Crystal record: Ga2TaAsO8 (Cmmm)

This crystal was modelled from Ga2TaSbO8 (Cmmm) by replacing Sb by As.

Structure relaxed by r2SCAN in our DFT code. Also run on that structure: the hybrid HSE06 (our DFT code). Relaxed separately: PBEsol (our DFT code).

Computing times, on virtual CPUs of a shared AMD EPYC server
Method | k-points | One run
r2SCAN (our DFT code) | 6×6×4 | 36 s on 1 CPU
PBEsol (our DFT code) | 6×6×4 | 25 s on 1 CPU
r2SCAN (our DFT code, second run) | 6×6×4 | 36 s on 1 CPU
HSE06 (our DFT code) | 3×3×2 | 32 s on 1 CPU
LC-ωPBE (our DFT code) | 3×3×2 | 32 s on 1 CPU
RPA@r2SCAN (VASP) | n/a | not given
One run is the wall time to compute the 12-atom cell from scratch, at fixed geometry with those k-points, plus any analysis of its bands, orbitals and charges, which differs between methods. The RPA's time for a cell covers about twenty starts of its program, on the primitive cell and several k-meshes, which count as one run.

data_Ga2TaAsO8
_symmetry_space_group_name_H-M 'Cmmm'
_symmetry_Int_Tables_number 65
_cell_length_a 6.301
_cell_length_b 6.522
_cell_length_c 5.947
_cell_angle_alpha 90
_cell_angle_beta 90
_cell_angle_gamma 90
loop_
_atom_site_label
_atom_site_fract_x
_atom_site_fract_y
_atom_site_fract_z
O1 0.1921 0 0
O2 0.209 0 0.5
O3 0 0.3113 0.2656
Ga1 0 0 0.2563
As1 0 0.5 0.5
Ta1 0 0.5 0

Ta has 6 O at 1.94 to 2.00 Å; Ga has 6 O at 1.95 to 2.03 Å; As has 6 O at 1.83 to 1.86 Å.

Band gap (eV): r2SCAN gives 1.70, HSE06 gives 2.90, PBEsol gives 1.05
Formation energy (eV/atom): r2SCAN gives −2.097, PBEsol gives −1.963
Volume per atom (Å³): r2SCAN gives 10.18, PBEsol gives 10.25
Bulk modulus (GPa): PBEsol gives 206
Harmonic-mean electron mass (m_e): r2SCAN gives 0.604, PBEsol gives 0.554
Harmonic-mean hole mass (m_e): r2SCAN gives 1.72, PBEsol gives 1.71

In r2SCAN the gap is indirect; the valence edge is mainly O p; the conduction edge is mainly Ta d and As s. LC-ωPBE typically makes a semiconductor's gap 4.5 eV too wide. The hybrid LC-ωPBE in our DFT code disagrees on the band gap, giving 8.52 eV.

At 0 K, r2SCAN finds it unstable, with imaginary vibration at the zone centre (down to 64i cm⁻¹). The RPA's numerical error is about 5 meV per atom in a crystal with a clear gap and 15 in one without, or at times three times that, so it doesn't resolve smaller differences. In RPA@r2SCAN (VASP), at the r2SCAN geometry, this crystal's formation energy from the elements is −2.136 eV/atom.